Relaxed structures: WMoTe4

One point defect at a time was put into WMoTe4: Mo-on-Te antisite (site 1 of 4); Te vacancy (site 2 of 4); O interstitial. The perfect cell has 24 atoms. Its lattice was held, and the atoms relaxed.

WMoTe4 (P21/m), relaxed in rVV10:
{"group": "P2_1/m", "cell": {"a": 6.388, "b": 3.557, "c": 14.24, "beta": 91.94}, "sites": [["Mo", "2e", 0.1794, 0.75, 0.0078], ["Te", "2e", 0.0661, 0.75, 0.3965], ["Te", "2e", 0.0884, 0.25, 0.1473], ["Te", "2e", 0.4181, 0.25, 0.8967], ["Te", "2e", 0.4312, 0.75, 0.6489], ["W", "2e", 0.3241, 0.25, 0.5077]]}

A neutral Mo-on-Te antisite (site 1 of 4) in WMoTe4 (P21/m), 24-atom cell, relaxed in rVV10:
24
Lattice="0 -7.115 0 6.3872 -3.5575 0.1083 -0.7244 3.5575 14.2218" pbc="T T T"
Mo 5.573 -8.004 0.151
Mo 1.486 -6.192 0.238
Mo 1.486 -2.701 0.238
Te 3.964 -6.19 1.684
Te 3.964 -2.703 1.684
Te 0.777 -0.889 2.166
Te 0.878 -4.447 2.258
Te 3.083 -0.889 5.02
Mo 2.964 -4.447 5.102
Te -0.203 -2.608 5.466
Te -0.203 0.829 5.466
W 3.64 -6.058 6.935
W 3.64 -2.835 6.935
W 1.307 -4.447 7.028
W 1.37 -0.889 7.154
Te 5.178 -8.004 8.535
Te 5.215 -4.447 8.637
Te 1.96 -2.698 9.132
Te 1.96 0.919 9.132
Te 5.522 -6.205 12.353
Te 5.522 -2.688 12.353
Te 2.373 -4.447 12.92
Te 2.36 -0.889 12.858
Mo 4.86 -0.889 14.294

A neutral Te vacancy (site 2 of 4) in WMoTe4 (P21/m), 24-atom cell, relaxed in rVV10:
23
Lattice="0 -7.115 0 6.3872 -3.5575 0.1083 -0.7244 3.5575 14.2218" pbc="T T T"
Mo 1.091 -6.226 0.062
Mo 0.999 -2.668 0.134
Te 3.593 -2.668 1.526
Te 0.421 -4.481 2.082
Te 0.421 -0.855 2.082
Te 3.415 -4.455 5.063
Te 3.415 -0.882 5.063
Te 0.177 -2.668 5.657
Te 0.173 0.889 5.656
W 3.999 -6.226 7.093
W 3.993 -2.668 7.08
W 1.741 -4.454 7.268
W 1.741 -0.883 7.268
Te 5.564 -8.009 8.689
Te 5.564 -4.443 8.689
Te 2.323 -6.226 9.295
Te 2.312 -2.668 9.286
Te 5.241 -6.226 12.127
Te 5.085 -2.668 12.254
Te 1.994 -4.458 12.864
Te 1.994 -0.879 12.864
Mo 4.508 -4.585 14.144
Mo 4.508 -0.752 14.144

A neutral O interstitial in WMoTe4 (P21/m), 24-atom cell, relaxed in rVV10:
25
Lattice="0 -7.115 0 6.3872 -3.5575 0.1083 -0.7244 3.5575 14.2218" pbc="T T T"
O 0.438 -4.397 0.951
Te 3.532 -6.187 1.384
Te 3.538 -2.627 1.388
Te 0.384 -0.826 1.912
Te 0.334 -3.874 3.299
Te 3.467 -4.588 5.115
Te 3.424 -0.975 5.082
Te 0.199 0.799 5.667
Te 0.196 -2.79 5.887
W 4.008 -2.759 7.081
W 4.026 -6.363 7.16
W 1.791 -4.682 7.328
W 1.79 -0.916 7.312
Te 5.603 -8.152 8.735
Te 5.597 -4.525 8.71
Te 2.337 -2.79 9.264
Te 2.383 -6.355 9.392
Te 5.096 -6.213 12.026
Te 5.09 -2.607 12.01
Te 1.891 -4.395 12.647
Te 1.935 -0.859 12.61
Mo 4.476 -4.39 13.94
Mo 4.412 -0.871 14.028
Mo 0.27 -2.588 14.142
Mo 0.292 0.923 14.115
